Relaxed structures: Al2NP

One point defect at a time was put into Al2NP: N vacancy (site 1 of 2); N vacancy (site 2 of 2). The perfect cell has 32 atoms. Its lattice was held, and the atoms relaxed.

Al2NP (P3m1), relaxed in r2SCAN (our DFT code):
{"group": "P3m1", "cell": {"a": 3.487, "c": 11.411}, "sites": [["Al", "1a", 0, 0, 0.2531], ["Al", "1a", 0, 0, 0.7511], ["Al", "1b", "1/3", "2/3", 0.0458], ["Al", "1b", "1/3", "2/3", 0.4572], ["N", "1a", 0, 0, 0.4164], ["N", "1b", "1/3", "2/3", 0.212], ["P", "1a", 0, 0, 0.9581], ["P", "1b", "1/3", "2/3", 0.6647]]}

Al2NP (P3m1), relaxed in r2SCAN+D3(BJ) (our DFT code):
{"group": "P3m1", "cell": {"a": 3.468, "c": 11.389}, "sites": [["Al", "1a", 0, 0, 0.2487], ["Al", "1a", 0, 0, 0.7469], ["Al", "1b", "1/3", "2/3", 0.5428], ["Al", "1b", "1/3", "2/3", 0.954], ["N", "1a", 0, 0, 0.5835], ["N", "1b", "1/3", "2/3", 0.7879], ["P", "1a", 0, 0, 0.0423], ["P", "1b", "1/3", "2/3", 0.3357]]}

Al2NP (P3m1), relaxed in OFR2 (VASP):
{"group": "P3m1", "cell": {"a": 3.48, "c": 11.431}, "sites": [["Al", "1a", 0, 0, 0.2528], ["Al", "1a", 0, 0, 0.7516], ["Al", "1c", "2/3", "1/3", 0.0459], ["Al", "1c", "2/3", "1/3", 0.4569], ["N", "1a", 0, 0, 0.417], ["N", "1c", "2/3", "1/3", 0.2124], ["P", "1a", 0, 0, 0.9576], ["P", "1c", "2/3", "1/3", 0.6641]]}

A neutral N vacancy (site 1 of 2) in Al2NP (P3m1), 32-atom cell, spin-polarized, relaxed in r2SCAN (our DFT code):
{"group": "P3m1", "cell": {"a": 6.975, "c": 11.411}, "sites": [["Al", "1a", 0, 0, 0.0462], ["Al", "1a", 0, 0, 0.4563], ["Al", "1b", "1/3", "2/3", 0.2726], ["Al", "1b", "1/3", "2/3", 0.7487], ["Al", "3d", 0.0034, 0.5017, 0.0465], ["Al", "3d", 0.3336, 0.1668, 0.7511], ["Al", "3d", 0.3346, 0.1673, 0.2511], ["Al", "3d", 0.5128, 0.0256, 0.4558], ["N", "1a", 0, 0, 0.2135], ["N", "3d", 0.3368, 0.1684, 0.4153], ["N", "3d", 0.5009, 0.0018, 0.2128], ["P", "1a", 0, 0, 0.6638], ["P", "1b", "1/3", "2/3", 0.9547], ["P", "3d", 0.334, 0.167, 0.9587], ["P", "3d", 0.5002, 0.0005, 0.6621]]}

A neutral N vacancy (site 1 of 2) in Al2NP (P3m1), 32-atom cell, spin-polarized, relaxed in PBEsol (our DFT code):
{"group": "P3m1", "cell": {"a": 6.956, "c": 11.431}, "sites": [["Al", "1a", 0, 0, 0.0464], ["Al", "1a", 0, 0, 0.4565], ["Al", "1b", "1/3", "2/3", 0.2697], ["Al", "1b", "1/3", "2/3", 0.7488], ["Al", "3d", 0.0038, 0.5019, 0.048], ["Al", "3d", 0.333, 0.1665, 0.2506], ["Al", "3d", 0.3349, 0.1674, 0.7513], ["Al", "3d", 0.5127, 0.0253, 0.4548], ["N", "1a", 0, 0, 0.214], ["N", "3d", 0.0003, 0.5002, 0.2149], ["N", "3d", 0.3353, 0.1677, 0.4153], ["P", "1a", 0, 0, 0.6641], ["P", "1b", "1/3", "2/3", 0.9544], ["P", "3d", 0.3351, 0.1676, 0.9588], ["P", "3d", 0.5001, 0.0001, 0.6604]]}

A neutral N vacancy (site 1 of 2) in Al2NP (P3m1), 32-atom cell, spin-polarized, relaxed in r2SCAN+D3(BJ) (our DFT code):
{"group": "P3m1", "cell": {"a": 6.936, "c": 11.389}, "sites": [["Al", "1a", 0, 0, 0.0458], ["Al", "1a", 0, 0, 0.4568], ["Al", "1b", "1/3", "2/3", 0.274], ["Al", "1b", "1/3", "2/3", 0.749], ["Al", "3d", 0.0037, 0.5018, 0.0469], ["Al", "3d", 0.334, 0.167, 0.7513], ["Al", "3d", 0.334, 0.167, 0.2512], ["Al", "3d", 0.5116, 0.0232, 0.4553], ["N", "1a", 0, 0, 0.2129], ["N", "3d", 0.3358, 0.1679, 0.4154], ["N", "3d", 0.5007, 0.0015, 0.2132], ["P", "1a", 0, 0, 0.6639], ["P", "1b", "1/3", "2/3", 0.9543], ["P", "3d", 0.3345, 0.1673, 0.9584], ["P", "3d", 0.5001, 0.0002, 0.6615]]}

A neutral N vacancy (site 2 of 2) in Al2NP (P3m1), 32-atom cell, spin-polarized, relaxed in r2SCAN (our DFT code):
{"group": "P3m1", "cell": {"a": 6.975, "c": 11.411}, "sites": [["Al", "1a", 0, 0, 0.0789], ["Al", "1a", 0, 0, 0.4557], ["Al", "1b", "1/3", "2/3", 0.2502], ["Al", "1b", "1/3", "2/3", 0.7502], ["Al", "3d", 0.0031, 0.5016, 0.4567], ["Al", "3d", 0.3302, 0.1651, 0.7533], ["Al", "3d", 0.3549, 0.1774, 0.2484], ["Al", "3d", 0.5015, 0.003, 0.0426], ["N", "1b", "1/3", "2/3", 0.4144], ["N", "3d", 0.3312, 0.1656, 0.4124], ["N", "3d", 0.5013, 0.0027, 0.2097], ["P", "1a", 0, 0, 0.6622], ["P", "1b", "1/3", "2/3", 0.9576], ["P", "3d", 0.319, 0.1595, 0.9619], ["P", "3d", 0.501, 0.002, 0.665]]}

A neutral N vacancy (site 2 of 2) in Al2NP (P3m1), 32-atom cell, spin-polarized, relaxed in PBEsol (our DFT code) (doubtful):
{"group": "P3m1", "cell": {"a": 6.956, "c": 11.431}, "sites": [["Al", "1a", 0, 0, 0.0876], ["Al", "1a", 0, 0, 0.4548], ["Al", "1b", "1/3", "2/3", 0.249], ["Al", "1b", "1/3", "2/3", 0.751], ["Al", "3d", 0.0027, 0.5014, 0.4523], ["Al", "3d", 0.3326, 0.1663, 0.7558], ["Al", "3d", 0.3498, 0.1749, 0.2472], ["Al", "3d", 0.502, 0.004, 0.0442], ["N", "1b", "1/3", "2/3", 0.4138], ["N", "3d", 0.3308, 0.1654, 0.4124], ["N", "3d", 0.5007, 0.0014, 0.2111], ["P", "1a", 0, 0, 0.6627], ["P", "1b", "1/3", "2/3", 0.957], ["P", "3d", 0.3149, 0.1575, 0.9628], ["P", "3d", 0.5012, 0.0024, 0.6621]]}

A neutral N vacancy (site 2 of 2) in Al2NP (P3m1), 32-atom cell, spin-polarized, relaxed in r2SCAN+D3(BJ) (our DFT code):
{"group": "P3m1", "cell": {"a": 6.936, "c": 11.389}, "sites": [["Al", "1a", 0, 0, 0.0811], ["Al", "1a", 0, 0, 0.4556], ["Al", "1b", "1/3", "2/3", 0.2501], ["Al", "1b", "1/3", "2/3", 0.7503], ["Al", "3d", 0.0029, 0.5014, 0.456], ["Al", "3d", 0.3303, 0.1652, 0.7541], ["Al", "3d", 0.353, 0.1765, 0.2481], ["Al", "3d", 0.5015, 0.003, 0.0428], ["N", "1b", "1/3", "2/3", 0.4144], ["N", "3d", 0.3311, 0.1655, 0.4125], ["N", "3d", 0.5009, 0.0018, 0.2099], ["P", "1a", 0, 0, 0.662], ["P", "1b", "1/3", "2/3", 0.9568], ["P", "3d", 0.3179, 0.1589, 0.9619], ["P", "3d", 0.5012, 0.0024, 0.6644]]}
